Relaxed structures: Mg3Y3Cu2Ga

One point defect at a time was put into Mg3Y3Cu2Ga: Ga-on-Mg antisite; Cu vacancy; Ga-on-Y antisite. The perfect cell has 27 atoms. Its lattice was held, and the atoms relaxed.

Mg3Y3Cu2Ga (P31m), relaxed in r2SCAN:
{"group": "P31m", "cell": {"a": 7.51, "c": 4.032}, "sites": [["Cu", "2b", "1/3", "2/3", 0.5], ["Ga", "1a", 0, 0, 0.9999], ["Mg", "3c", 0, 0.2472, 0.5], ["Y", "3c", 0, 0.5844, 0.0001]]}

Mg3Y3Cu2Ga (P31m), relaxed in PBEsol:
{"group": "P31m", "cell": {"a": 7.423, "c": 4.004}, "sites": [["Cu", "2b", "1/3", "2/3", 0.5], ["Ga", "1a", 0, 0, 0.9998], ["Mg", "3c", 0, 0.7499, 0.5], ["Y", "3c", 0, 0.4152, 0.0001]]}

A neutral Ga-on-Mg antisite in Mg3Y3Cu2Ga (P31m), 27-atom cell, relaxed in r2SCAN:
27
Lattice="7.5101 0 4.0319 -3.7551 6.5039 4.0319 -3.7551 -6.5039 4.0319" pbc="T T T"
Ga -0.025 0.044 0.043
Mg -0.926 -1.62 2.024
Mg 1.866 -0.008 2.024
Ga -0.948 1.643 2.009
Y 1.546 -2.677 4.018
Y -3.108 0.017 4.002
Ga -0.048 0.084 3.989
Y 1.539 2.7 4.002
Y -2.16 3.742 4.023
Y -2.245 -3.814 4.059
Y 4.426 0.037 4.059
Cu 0.001 -4.336 6.035
Cu 3.755 -2.169 6.035
Mg -0.935 -1.6 6.025
Mg 1.853 0.009 6.025
Cu -3.765 -2.189 6.051
Mg -0.924 1.6 6.111
Cu -3.754 2.156 6.057
Cu 3.778 2.166 6.051
Cu 0.01 4.329 6.057
Y 1.586 -2.747 8.089
Y -3.129 -0.013 8.069
Ga 0.027 -0.046 8.062
Y 1.576 2.704 8.069
Mg -0.928 1.607 10.021
Mg -0.922 -1.609 10.095
Mg 1.855 -0.006 10.095

A neutral Ga-on-Mg antisite in Mg3Y3Cu2Ga (P31m), 27-atom cell, relaxed in PBEsol:
27
Lattice="7.4234 0 4.0044 -3.7117 6.4288 4.0044 -3.7117 -6.4288 4.0044" pbc="T T T"
Ga -0.022 0.038 0.05
Mg -0.929 -1.623 2.012
Mg 1.87 -0.007 2.012
Ga -0.951 1.648 1.994
Y -2.223 -3.773 4.034
Y 1.526 -2.643 3.99
Y -3.072 0.019 3.972
Y 4.379 0.038 4.034
Ga -0.049 0.085 3.955
Y 1.519 2.67 3.972
Y -2.136 3.7 3.997
Cu 0.002 -4.285 5.992
Cu -3.726 -2.174 6.01
Cu 3.71 -2.144 5.992
Mg -0.934 -1.597 5.981
Mg -5.569 -0.008 6.022
Mg 1.85 0.01 5.981
Cu -3.712 2.131 6.018
Cu 3.745 2.139 6.01
Cu 0.01 4.28 6.018
Mg 2.792 4.819 6.022
Mg -0.924 1.6 6.064
Y 1.566 -2.712 8.031
Y -3.089 -0.013 8.012
Ga 0.025 -0.042 8.007
Y 1.555 2.668 8.012
Mg -0.927 1.605 9.958

A neutral Cu vacancy in Mg3Y3Cu2Ga (P31m), 27-atom cell, relaxed in r2SCAN:
{"group": "R3", "cell": {"a": 13.008, "c": 12.096}, "sites": [["Cu", "3a", 0, 0, 0.1643], ["Cu", "3a", 0, 0, 0.8362], ["Cu", "9b", 0.0034, 0.667, 0.1665], ["Ga", "9b", 0.003, 0.3345, 0.3334], ["Mg", "9b", 0.1629, 0.4126, 0.1656], ["Mg", "9b", 0.1643, 0.4131, 0.502], ["Mg", "9b", 0.1657, 0.4168, 0.8323], ["Y", "9b", 0.0553, 0.8586, 0.6722], ["Y", "9b", 0.0565, 0.8583, 0.3286], ["Y", "9b", 0.0582, 0.8617, 0.9991]]}

A neutral Cu vacancy in Mg3Y3Cu2Ga (P31m), 27-atom cell, relaxed in PBEsol:
{"group": "R3", "cell": {"a": 12.858, "c": 12.013}, "sites": [["Cu", "3a", 0, 0, 0.5033], ["Cu", "3a", 0, 0, 0.8308], ["Cu", "9b", 0.0032, 0.6669, 0.8332], ["Ga", "9b", 0.0035, 0.3349, 0.0001], ["Mg", "9b", 0.1661, 0.4162, 0.8319], ["Mg", "9b", 0.1663, 0.4143, 0.169], ["Mg", "9b", 0.1674, 0.4176, 0.499], ["Y", "9b", 0.0556, 0.8585, 0.339], ["Y", "9b", 0.0571, 0.8581, 0.9947], ["Y", "9b", 0.0588, 0.8619, 0.6662]]}

A neutral Ga-on-Y antisite in Mg3Y3Cu2Ga (P31m), 27-atom cell, relaxed in r2SCAN:
27
Lattice="7.5101 0 4.0319 -3.7551 6.5039 4.0319 -3.7551 -6.5039 4.0319" pbc="T T T"
Mg -0.881 -1.607 1.826
Mg 1.832 -0.041 1.826
Mg -1.033 1.789 2.293
Y 1.561 -2.704 3.91
Y -2.188 -3.716 4.012
Ga 0.06 -0.104 3.956
Y 4.312 0.037 4.012
Y -3.141 -0.076 4.056
Y 1.637 2.683 4.056
Ga -2.146 3.717 4.363
Mg -0.911 1.578 5.92
Cu 0.007 -4.345 5.978
Cu 3.76 -2.179 5.978
Cu -3.708 2.161 5.961
Cu -0.018 4.291 5.961
Cu -3.75 -2.154 6.113
Mg -0.886 -1.628 6.06
Mg 1.853 -0.047 6.06
Cu 3.741 2.17 6.113
Mg -5.675 -0.054 6.201
Mg 2.884 4.887 6.201
Y -3.054 0.001 8.041
Y 1.527 2.645 8.041
Ga 3.542 -6.134 8.119
Y 1.589 -2.751 8.056
Ga 0.044 -0.076 8.109
Mg -0.956 1.657 9.975

A neutral Ga-on-Y antisite in Mg3Y3Cu2Ga (P31m), 27-atom cell, relaxed in PBEsol:
27
Lattice="7.4234 0 4.0044 -3.7117 6.4288 4.0044 -3.7117 -6.4288 4.0044" pbc="T T T"
Mg -0.88 -1.626 1.85
Mg 1.848 -0.051 1.85
Mg -1.005 1.74 2.234
Y 1.552 -2.688 3.909
Ga 0.06 -0.104 3.946
Y -2.17 -3.688 3.999
Y -3.095 -0.073 4.028
Y 4.279 0.035 3.999
Y 1.611 2.644 4.028
Ga -2.157 3.736 4.146
Mg -0.931 1.613 5.852
Cu -3.676 2.138 5.926
Cu -0.013 4.253 5.926
Cu 0.009 -4.296 5.962
Cu 3.716 -2.156 5.962
Mg -0.894 -1.626 6.024
Mg 1.855 -0.038 6.024
Cu -3.725 -2.137 6.091
Mg -5.589 -0.044 6.134
Cu 3.713 2.157 6.091
Mg 2.832 4.818 6.134
Y 1.557 -2.697 8.023
Y -3.024 0.012 7.984
Ga 0.021 -0.037 8.04
Y 1.502 2.625 7.984
Ga 3.554 -6.156 8.063
Mg -0.95 1.645 9.952
